Relaxed structures: Sb2Se3

In Sb2Se3, every Sb atom was replaced by In or La. Each began in the structure of Sb2Se3, and the atoms and the lattice relaxed within its symmetry.

Sb2Se3 (R-3m), relaxed in PBEsol+D3(BJ) (GPAW):
{"group": "R-3m", "cell": {"a": 3.965, "c": 27.311}, "sites": [["Sb", "6c", 0, 0, 0.4007], ["Se", "3a", 0, 0, 0], ["Se", "6c", 0, 0, 0.2087]]}

La2Se3 (R-3m), relaxed in PBE+D3(BJ) (VASP):
{"group": "R-3m", "cell": {"a": 4.421, "c": 28.273}, "sites": [["La", "6c", 0, 0, 0.4004], ["Se", "3a", 0, 0, 0], ["Se", "6c", 0, 0, 0.2196]]}

La2Se3 (R-3m), relaxed in r2SCAN+rVV10 (VASP):
{"group": "R-3m", "cell": {"a": 4.449, "c": 28.875}, "sites": [["La", "6c", 0, 0, 0.3998], ["Se", "3a", 0, 0, 0], ["Se", "6c", 0, 0, 0.2215]]}

La2Se3 (R-3m), relaxed in LDA (CP2K):
{"group": "R-3m", "cell": {"a": 4.363, "c": 28.499}, "sites": [["La", "6c", 0, 0, 0.3995], ["Se", "3a", 0, 0, 0], ["Se", "6c", 0, 0, 0.2201]]}

In2Se3 (R-3m), held on the lattice of Sb2Se3, relaxed in LDA (CP2K):
{"group": "R-3m", "cell": {"a": 4.011, "c": 27.541}, "sites": [["In", "6c", 0, 0, 0.3996], ["Se", "3a", 0, 0, 0], ["Se", "6c", 0, 0, 0.2194]]}
